Relaxed structures: Nb3Mo2CrC2N4

In Nb3Mo2CrC2N4, every Cr atom was replaced by V or W. Each began in the structure of Nb3Mo2CrC2N4, and the atoms and the lattice relaxed within its symmetry.

Nb3Mo2CrC2N4 (Cm), relaxed in r2SCAN:
{"group": "Cm", "cell": {"a": 12.392, "b": 2.899, "c": 7.568, "beta": 114.38}, "sites": [["C", "2a", 0.1414, 0, 0.0273], ["C", "2a", 0.1904, 0, 0.6395], ["Cr", "2a", 0.0044, 0, 0.5051], ["Mo", "2a", 0.1656, 0.5, 0.8299], ["Mo", "2a", 0.3306, 0, 0.167], ["N", "2a", 0.0239, 0.5, 0.3134], ["N", "2a", 0.3099, 0.5, 0.3618], ["N", "2a", 0.3587, 0.5, 0.9755], ["N", "2a", 0.4773, 0, 0.6824], ["Nb", "2a", 0.1631, 0, 0.3345], ["Nb", "2a", 0.3364, 0.5, 0.6636], ["Nb", "2a", 0.4985, 0, 0.9998]]}

Nb3Mo2CrC2N4 (Cm), relaxed in r2SCAN+rVV10:
{"group": "Cm", "cell": {"a": 12.377, "b": 2.893, "c": 7.557, "beta": 114.47}, "sites": [["C", "2a", 0.1415, 0, 0.0273], ["C", "2a", 0.1902, 0, 0.6395], ["Cr", "2a", 0.004, 0, 0.5044], ["Mo", "2a", 0.1656, 0.5, 0.83], ["Mo", "2a", 0.3309, 0, 0.1675], ["N", "2a", 0.0239, 0.5, 0.3136], ["N", "2a", 0.31, 0.5, 0.362], ["N", "2a", 0.3587, 0.5, 0.9756], ["N", "2a", 0.4772, 0, 0.6822], ["Nb", "2a", 0.1632, 0, 0.3345], ["Nb", "2a", 0.3364, 0.5, 0.6638], ["Nb", "2a", 0.4984, 0, 0.9996]]}

Nb3Mo2CrC2N4 (Cm), relaxed in HSE12s:
{"group": "Cm", "cell": {"a": 12.291, "b": 2.871, "c": 7.513, "beta": 114.14}, "sites": [["C", "2a", 0.1424, 0, 0.0277], ["C", "2a", 0.1927, 0, 0.6402], ["Cr", "2a", 0.0024, 0, 0.5032], ["Mo", "2a", 0.1653, 0.5, 0.8287], ["Mo", "2a", 0.3307, 0, 0.1676], ["N", "2a", 0.0241, 0.5, 0.311], ["N", "2a", 0.3085, 0.5, 0.3628], ["N", "2a", 0.3592, 0.5, 0.9756], ["N", "2a", 0.4771, 0, 0.6863], ["Nb", "2a", 0.1628, 0, 0.3328], ["Nb", "2a", 0.3362, 0.5, 0.6641], ["Nb", "2a", 0.4986, 0, 0.0001]]}

Nb3Mo2VC2N4 (Cm), relaxed in PBEsol:
{"group": "Cm", "cell": {"a": 12.401, "b": 2.883, "c": 7.551, "beta": 114.91}, "sites": [["C", "2a", 0.1405, 0, 0.0264], ["C", "2a", 0.1903, 0, 0.6399], ["Mo", "2a", 0.1676, 0.5, 0.8346], ["Mo", "2a", 0.3312, 0, 0.1662], ["N", "2a", 0.0247, 0.5, 0.3128], ["N", "2a", 0.3094, 0.5, 0.3612], ["N", "2a", 0.359, 0.5, 0.9759], ["N", "2a", 0.4769, 0, 0.6842], ["Nb", "2a", 0.165, 0, 0.3354], ["Nb", "2a", 0.3358, 0.5, 0.6642], ["Nb", "2a", 0.4983, 0, 0.9987], ["V", "2a", 0.0015, 0, 0.5004]]}

Nb3Mo2VC2N4 (Cm), relaxed in r2SCAN+rVV10:
{"group": "Cm", "cell": {"a": 12.436, "b": 2.902, "c": 7.58, "beta": 114.68}, "sites": [["C", "2a", 0.1399, 0, 0.0264], ["C", "2a", 0.1902, 0, 0.6402], ["Mo", "2a", 0.1684, 0.5, 0.8362], ["Mo", "2a", 0.3296, 0, 0.1637], ["N", "2a", 0.024, 0.5, 0.3131], ["N", "2a", 0.3098, 0.5, 0.361], ["N", "2a", 0.3595, 0.5, 0.9761], ["N", "2a", 0.4772, 0, 0.683], ["Nb", "2a", 0.165, 0, 0.3361], ["Nb", "2a", 0.3357, 0.5, 0.6635], ["Nb", "2a", 0.4984, 0, 0.9989], ["V", "2a", 0.0024, 0, 0.5018]]}

Nb3Mo2VC2N4 (Cm), relaxed in HSE06:
{"group": "Cm", "cell": {"a": 12.386, "b": 2.889, "c": 7.536, "beta": 114.86}, "sites": [["C", "2a", 0.14, 0, 0.0259], ["C", "2a", 0.1901, 0, 0.6399], ["Mo", "2a", 0.168, 0.5, 0.8356], ["Mo", "2a", 0.3302, 0, 0.1643], ["N", "2a", 0.0246, 0.5, 0.3132], ["N", "2a", 0.3093, 0.5, 0.3608], ["N", "2a", 0.3597, 0.5, 0.9762], ["N", "2a", 0.4764, 0, 0.6835], ["Nb", "2a", 0.1652, 0, 0.3358], ["Nb", "2a", 0.3354, 0.5, 0.6632], ["Nb", "2a", 0.4984, 0, 0.9992], ["V", "2a", 0.0026, 0, 0.5023]]}

Nb3Mo2VC2N4 (Cm), relaxed in HSE12s:
{"group": "Cm", "cell": {"a": 12.347, "b": 2.888, "c": 7.508, "beta": 114.84}, "sites": [["C", "2a", 0.1399, 0, 0.0254], ["C", "2a", 0.1903, 0, 0.64], ["Mo", "2a", 0.1678, 0.5, 0.8351], ["Mo", "2a", 0.3301, 0, 0.1642], ["N", "2a", 0.0246, 0.5, 0.3138], ["N", "2a", 0.3091, 0.5, 0.3608], ["N", "2a", 0.36, 0.5, 0.9767], ["N", "2a", 0.4763, 0, 0.6828], ["Nb", "2a", 0.1652, 0, 0.3356], ["Nb", "2a", 0.3356, 0.5, 0.6632], ["Nb", "2a", 0.4982, 0, 0.9993], ["V", "2a", 0.0031, 0, 0.5031]]}

Nb3Mo2WC2N4 (Cm), relaxed in PBEsol:
{"group": "Cm", "cell": {"a": 12.545, "b": 2.888, "c": 7.619, "beta": 115.32}, "sites": [["C", "2a", 0.141, 0, 0.0262], ["C", "2a", 0.191, 0, 0.6394], ["Mo", "2a", 0.1674, 0.5, 0.835], ["Mo", "2a", 0.3313, 0, 0.1649], ["N", "2a", 0.0267, 0.5, 0.3076], ["N", "2a", 0.3077, 0.5, 0.3617], ["N", "2a", 0.3586, 0.5, 0.9759], ["N", "2a", 0.4746, 0, 0.6888], ["Nb", "2a", 0.1677, 0, 0.3337], ["Nb", "2a", 0.3338, 0.5, 0.6674], ["Nb", "2a", 0.499, 0, 0.9996], ["W", "2a", 0.0013, 0, 0.4999]]}

Nb3Mo2WC2N4 (Cm), relaxed in r2SCAN+rVV10:
{"group": "Cm", "cell": {"a": 12.588, "b": 2.902, "c": 7.651, "beta": 115.22}, "sites": [["C", "2a", 0.1409, 0, 0.0261], ["C", "2a", 0.1906, 0, 0.6391], ["Mo", "2a", 0.1675, 0.5, 0.8354], ["Mo", "2a", 0.3308, 0, 0.164], ["N", "2a", 0.0264, 0.5, 0.3076], ["N", "2a", 0.3081, 0.5, 0.3623], ["N", "2a", 0.3589, 0.5, 0.976], ["N", "2a", 0.4744, 0, 0.688], ["Nb", "2a", 0.1678, 0, 0.3339], ["Nb", "2a", 0.3336, 0.5, 0.6673], ["Nb", "2a", 0.4991, 0, 0.9998], ["W", "2a", 0.0019, 0, 0.5005]]}

Nb3Mo2WC2N4 (Cm), relaxed in HSE06:
{"group": "Cm", "cell": {"a": 12.534, "b": 2.891, "c": 7.613, "beta": 115.26}, "sites": [["C", "2a", 0.1405, 0, 0.0261], ["C", "2a", 0.1908, 0, 0.6393], ["Mo", "2a", 0.1681, 0.5, 0.8365], ["Mo", "2a", 0.3304, 0, 0.1629], ["N", "2a", 0.0263, 0.5, 0.3075], ["N", "2a", 0.3079, 0.5, 0.3616], ["N", "2a", 0.3593, 0.5, 0.9758], ["N", "2a", 0.4742, 0, 0.6887], ["Nb", "2a", 0.1679, 0, 0.3339], ["Nb", "2a", 0.3335, 0.5, 0.6667], ["Nb", "2a", 0.4991, 0, 0.9999], ["W", "2a", 0.002, 0, 0.501]]}

Nb3Mo2WC2N4 (Cm), relaxed in HSE12s:
{"group": "Cm", "cell": {"a": 12.495, "b": 2.885, "c": 7.592, "beta": 115.19}, "sites": [["C", "2a", 0.1404, 0, 0.026], ["C", "2a", 0.1907, 0, 0.6393], ["Mo", "2a", 0.1682, 0.5, 0.8368], ["Mo", "2a", 0.3303, 0, 0.1626], ["N", "2a", 0.0263, 0.5, 0.3075], ["N", "2a", 0.3079, 0.5, 0.3618], ["N", "2a", 0.3595, 0.5, 0.9757], ["N", "2a", 0.4742, 0, 0.6886], ["Nb", "2a", 0.168, 0, 0.3341], ["Nb", "2a", 0.3336, 0.5, 0.6667], ["Nb", "2a", 0.499, 0, 0.0001], ["W", "2a", 0.002, 0, 0.501]]}
